Relaxed structures: Sn2Ge5

One point defect at a time was put into Sn2Ge5: Sn vacancy (site 1 of 4); Sn vacancy (site 2 of 4); Ge-on-Sn antisite (site 2 of 4). The perfect cell has 28 atoms. Its lattice was held, and the atoms relaxed.

Sn2Ge5 (P1), relaxed in r2SCAN:
28
Lattice="0 -8.3976 0 9.1527 -2.0994 -0.0009 -3.8548 -4.1988 9.5291" pbc="T T T"
Ge 7.645 -8.397 0.456
Ge 7.645 -4.198 0.456
Sn 3.358 -6.298 1.457
Sn 3.358 -2.099 1.457
Ge 1.838 -8.398 1.835
Ge 1.838 -4.199 1.835
Ge 6.825 -8.398 2.781
Ge 6.825 -4.199 2.781
Ge 5.479 -10.497 3.074
Ge 5.479 -6.298 3.074
Ge 0.86 -8.398 4.083
Ge 0.86 -4.199 4.083
Ge -0.481 -10.497 4.446
Ge -0.481 -6.298 4.446
Ge 4.521 -10.497 5.333
Ge 4.521 -6.299 5.333
Sn 2.983 -8.398 5.673
Sn 2.983 -4.199 5.673
Ge -1.478 -10.497 6.735
Ge -1.478 -6.298 6.735
Ge -2.836 -8.398 7.024
Ge -2.836 -4.199 7.024
Sn 1.834 -12.596 8.229
Sn 1.834 -8.397 8.229
Ge 0.288 -10.497 8.462
Ge 0.288 -6.298 8.462
Sn 5.285 -10.497 9.491
Sn 5.285 -6.298 9.491

Sn2Ge5 (P1), relaxed in PBEsol:
28
Lattice="0 -8.392 0 9.1373 -2.098 0.0007 -3.8466 -4.196 9.5088" pbc="T T T"
Ge 7.636 -8.391 0.456
Ge 7.636 -4.195 0.456
Sn 3.355 -6.294 1.458
Sn 3.355 -2.098 1.458
Ge 1.834 -8.392 1.833
Ge 1.834 -4.196 1.833
Ge 6.815 -8.392 2.779
Ge 6.815 -4.196 2.779
Ge 5.475 -10.49 3.063
Ge 5.475 -6.294 3.063
Ge 0.854 -8.392 4.08
Ge 0.854 -4.196 4.08
Ge -0.479 -10.49 4.44
Ge -0.479 -6.294 4.44
Ge 4.512 -10.491 5.32
Ge 4.512 -6.295 5.32
Sn 2.978 -8.393 5.66
Sn 2.978 -4.197 5.66
Ge -1.48 -10.49 6.722
Ge -1.48 -6.294 6.722
Ge -2.83 -8.392 7.007
Ge -2.83 -4.196 7.007
Sn 1.833 -12.588 8.213
Sn 1.833 -8.392 8.213
Ge 0.286 -10.49 8.445
Ge 0.286 -6.294 8.445
Sn 5.282 -10.489 9.467
Sn 5.282 -6.293 9.467

A neutral Sn vacancy (site 1 of 4) in Sn2Ge5 (P1), 28-atom cell, relaxed in r2SCAN:
27
Lattice="0 -8.3976 0 9.1527 -2.0994 -0.0009 -3.8548 -4.1988 9.5291" pbc="T T T"
Ge 0.232 -8.391 0.142
Sn 0.052 -4.198 0.053
Ge 7.844 -8.53 0.511
Ge 7.839 -4.056 0.502
Sn 3.218 -6.595 1.578
Sn 3.212 -1.809 1.589
Ge 1.955 -4.199 1.891
Ge 6.918 -8.412 2.82
Ge 6.845 -4.179 2.791
Ge 5.48 -10.449 3.111
Ge 5.509 -6.336 3.091
Ge 1.018 -8.42 3.899
Ge 0.891 -4.196 4.11
Ge -0.418 -10.469 4.474
Ge -0.372 -6.339 4.483
Ge 4.603 -10.478 5.419
Ge 4.603 -6.32 5.415
Sn 2.989 -8.399 5.721
Sn 3.048 -4.2 5.697
Ge -1.374 -10.51 6.829
Ge -1.405 -6.289 6.809
Ge -2.743 -8.403 7.116
Ge -2.805 -4.197 7.211
Sn 1.966 -12.629 8.289
Sn 1.874 -8.358 8.377
Ge 0.373 -10.536 8.615
Ge 0.306 -6.249 8.598

A neutral Sn vacancy (site 1 of 4) in Sn2Ge5 (P1), 28-atom cell, relaxed in PBEsol:
27
Lattice="0 -8.392 0 9.1373 -2.098 0.0007 -3.8466 -4.196 9.5088" pbc="T T T"
Sn 0.06 -4.194 0.07
Ge 0.334 -8.384 0.217
Ge 7.859 -8.543 0.516
Ge 7.851 -4.033 0.505
Sn 3.12 -6.69 1.612
Sn 3.119 -1.715 1.611
Ge 2.004 -4.197 1.877
Ge 6.899 -8.407 2.814
Ge 6.811 -4.179 2.778
Ge 5.439 -10.438 3.078
Ge 5.47 -6.342 3.076
Ge 1.061 -8.407 3.747
Ge 0.875 -4.19 4.071
Ge -0.411 -10.442 4.441
Ge -0.356 -6.35 4.46
Ge 4.599 -10.46 5.405
Ge 4.602 -6.325 5.42
Sn 2.941 -8.394 5.698
Sn 3.027 -4.195 5.676
Ge -1.345 -10.499 6.812
Ge -1.384 -6.285 6.789
Ge -2.733 -8.397 7.11
Ge -2.779 -4.191 7.213
Sn 1.974 -12.628 8.284
Sn 1.877 -8.351 8.375
Ge 0.37 -10.537 8.643
Ge 0.292 -6.243 8.616

A neutral Sn vacancy (site 2 of 4) in Sn2Ge5 (P1), 28-atom cell, relaxed in r2SCAN:
27
Lattice="0 -8.3976 0 9.1527 -2.0994 -0.0009 -3.8548 -4.1988 9.5291" pbc="T T T"
Sn 9.093 -2.166 0
Ge 7.371 -4.197 0.236
Ge 7.651 -8.392 0.44
Sn 3.404 -6.255 1.301
Sn 3.441 -2.142 1.324
Ge 1.91 -8.416 1.816
Ge 1.833 -4.177 1.816
Ge 6.759 -4.202 2.717
Ge 6.799 -8.392 2.765
Ge 5.419 -10.469 3.12
Ge 5.395 -6.324 3.12
Ge 0.902 -8.396 4.123
Ge 0.876 -4.201 4.081
Ge -0.493 -10.49 4.394
Ge -0.493 -6.304 4.428
Ge 4.44 -10.408 5.418
Ge 4.478 -6.392 5.45
Sn 3.013 -4.207 5.705
Sn 2.736 -8.393 6.171
Ge -1.412 -10.476 6.743
Ge -1.398 -6.331 6.766
Ge -2.827 -8.4 7.024
Ge -2.779 -4.204 7.085
Sn 1.796 -12.596 8.237
Ge 0.556 -10.215 8.313
Ge 0.562 -6.57 8.332
Sn 5.232 -10.43 9.478

A neutral Sn vacancy (site 2 of 4) in Sn2Ge5 (P1), 28-atom cell, relaxed in PBEsol:
27
Lattice="0 -8.392 0 9.1373 -2.098 0.0007 -3.8466 -4.196 9.5088" pbc="T T T"
Ge 7.151 -4.196 0.097
Ge 7.629 -8.387 0.422
Sn 3.396 -6.252 1.269
Sn 3.455 -2.143 1.291
Ge 1.899 -8.42 1.791
Ge 1.821 -4.169 1.799
Ge 6.751 -4.202 2.675
Ge 6.789 -8.386 2.757
Ge 5.413 -10.474 3.115
Ge 5.377 -6.312 3.114
Ge 0.931 -8.392 4.121
Ge 0.884 -4.198 4.085
Ge -0.492 -10.477 4.376
Ge -0.48 -6.307 4.426
Ge 4.431 -10.379 5.419
Ge 4.497 -6.395 5.465
Sn 3.004 -4.203 5.741
Sn 2.71 -8.376 6.242
Ge -1.375 -10.451 6.746
Ge -1.345 -6.335 6.782
Ge -2.81 -8.384 7.02
Ge -2.729 -4.204 7.099
Sn 1.709 -12.59 8.262
Ge 0.649 -10.06 8.292
Ge 0.677 -6.734 8.305
Sn 5.184 -10.368 9.458
Sn 5.188 -6.416 9.508

A neutral Ge-on-Sn antisite (site 2 of 4) in Sn2Ge5 (P1), 28-atom cell, relaxed in r2SCAN:
28
Lattice="0 -8.3976 0 9.1527 -2.0994 -0.0009 -3.8548 -4.1988 9.5291" pbc="T T T"
Ge 7.525 -4.198 0.374
Ge 7.648 -8.398 0.457
Sn 3.348 -6.279 1.422
Sn 3.377 -2.118 1.436
Ge 1.852 -8.411 1.813
Ge 1.814 -4.185 1.824
Ge 6.814 -8.395 2.779
Ge 6.787 -4.201 2.759
Ge 5.46 -10.486 3.094
Ge 5.444 -6.309 3.09
Ge 0.88 -8.396 4.085
Ge 0.865 -4.201 4.085
Ge -0.484 -10.494 4.415
Ge -0.48 -6.302 4.437
Ge 4.504 -10.477 5.364
Ge 4.532 -6.319 5.38
Sn 2.998 -4.204 5.677
Sn 2.938 -8.393 5.789
Ge -1.442 -10.474 6.733
Ge -1.438 -6.321 6.746
Ge -2.832 -8.397 7.03
Ge -2.787 -4.2 7.053
Sn 1.842 -12.597 8.227
Ge 1.826 -8.397 8.225
Ge 0.373 -10.406 8.439
Ge 0.376 -6.389 8.448
Sn 5.248 -10.474 9.482
Sn 5.257 -6.32 9.495

A neutral Ge-on-Sn antisite (site 2 of 4) in Sn2Ge5 (P1), 28-atom cell, relaxed in PBEsol:
28
Lattice="0 -8.392 0 9.1373 -2.098 0.0007 -3.8466 -4.196 9.5088" pbc="T T T"
Ge 7.513 -4.195 0.376
Ge 7.638 -8.392 0.456
Sn 3.344 -6.274 1.42
Sn 3.375 -2.117 1.434
Ge 1.849 -8.406 1.81
Ge 1.81 -4.181 1.822
Ge 6.804 -8.388 2.776
Ge 6.778 -4.199 2.757
Ge 5.455 -10.479 3.085
Ge 5.437 -6.305 3.08
Ge 0.877 -8.39 4.081
Ge 0.86 -4.198 4.083
Ge -0.482 -10.486 4.408
Ge -0.478 -6.298 4.43
Ge 4.494 -10.468 5.351
Ge 4.524 -6.317 5.369
Sn 2.994 -4.202 5.665
Sn 2.933 -8.387 5.779
Ge -1.443 -10.468 6.719
Ge -1.439 -6.317 6.733
Ge -2.827 -8.391 7.014
Ge -2.779 -4.198 7.037
Sn 1.839 -12.588 8.211
Ge 1.826 -8.391 8.209
Ge 0.372 -10.398 8.42
Ge 0.375 -6.385 8.429
Sn 5.244 -10.465 9.459
Sn 5.252 -6.318 9.473
